Trigonal RbClF2 from first principles

This crystal was built from CsIF2 (R-3m; itself made from CsICl2 by substitution) by replacing Cs by Na, then replacing I by Cl, then replacing Na by Rb.

Structure relaxed by PBEsol in the program VASP. Also run on that structure: G0W0@PBE (ABINIT) and r2SCAN (Quantum ESPRESSO). Relaxed separately: the machine-learned potential PET-MAD-S 1.6.

Computing times, on virtual CPUs of a shared server
Method | k-points | One run
PBEsol (VASP) | 7×7×7 | not given
r2SCAN (Quantum ESPRESSO) | 7×7×7 | 4.7 min on 1 CPU
PBE0@PBE (GPAW) | 4×4×4 | not given
G0W0@PBE (ABINIT) | 3×3×3 | not given
PET-MAD-S 1.6 | n/a | under 1 s on 1 CPU
One run is the wall time to compute the 4-atom cell from scratch, at fixed geometry with those k-points, plus any analysis of its bands, orbitals and charges, which differs between methods.

The G0W0@PBE k-mesh misses a band edge, which was reached by a step of 0.27 eV along the PBEsol bands.

data_RbClF2
_symmetry_space_group_name_H-M 'R-3m'
_symmetry_Int_Tables_number 166
_cell_length_a 5.269
_cell_length_b 5.269
_cell_length_c 9.464
_cell_angle_alpha 90
_cell_angle_beta 90
_cell_angle_gamma 120
loop_
_atom_site_label
_atom_site_fract_x
_atom_site_fract_y
_atom_site_fract_z
F1 0 0 0.3035
Cl1 0 0 0.5
Rb1 0 0 0

Property | Method and value
Band gap (eV) | PBEsol gives 3.44, G0W0@PBE gives 7.28, r2SCAN gives 3.91
Formation energy (eV/atom) | PBEsol gives −1.733, PET-MAD-S 1.6 gives −1.820
Volume per atom (Å³) | PBEsol gives 18.96, PET-MAD-S 1.6 gives 19.01
Bulk modulus (GPa) | PBEsol gives 22, PET-MAD-S 1.6 gives 25
Shear modulus (GPa) | PBEsol gives 10, PET-MAD-S 1.6 gives 13
Debye temperature from elasticity (K) | PBEsol gives 214, PET-MAD-S 1.6 gives 236

In PBEsol the gap is indirect; the valence edge is mainly Cl p and F p; the conduction edge is mainly Cl p and F p.

At 0 K, PET-MAD-S 1.6 finds no imaginary vibration in a supercell of 32 atoms.